Relaxed structures: MnPt3

In MnPt3, every Pt atom was replaced by Co, Ni, Zn or Pd. Each began in the structure of MnPt3, and the atoms and the lattice relaxed within its symmetry.

MnCo3 (Pm-3m), relaxed in LDA (Quantum ESPRESSO) (doubtful):
{"group": "Pm-3m", "cell": {"a": 3.379}, "sites": [["Co", "3c", 0, 0.5, 0.5], ["Mn", "1a", 0, 0, 0]]}

MnZn3 (Pm-3m), spin-polarized, relaxed in LDA (Quantum ESPRESSO):
{"group": "Pm-3m", "cell": {"a": 3.655}, "sites": [["Mn", "1a", 0, 0, 0], ["Zn", "3c", 0, 0.5, 0.5]]}

MnPd3 (Pm-3m), spin-polarized, relaxed in LDA (Quantum ESPRESSO):
{"group": "Pm-3m", "cell": {"a": 3.811}, "sites": [["Mn", "1a", 0, 0, 0], ["Pd", "3c", 0, 0.5, 0.5]]}

MnNi3 (Pm-3m), held on the lattice of MnPt3, spin-polarized, relaxed in LDA (Quantum ESPRESSO):
{"group": "Pm-3m", "cell": {"a": 3.838}, "sites": [["Mn", "1a", 0, 0, 0], ["Ni", "3c", 0, 0.5, 0.5]]}
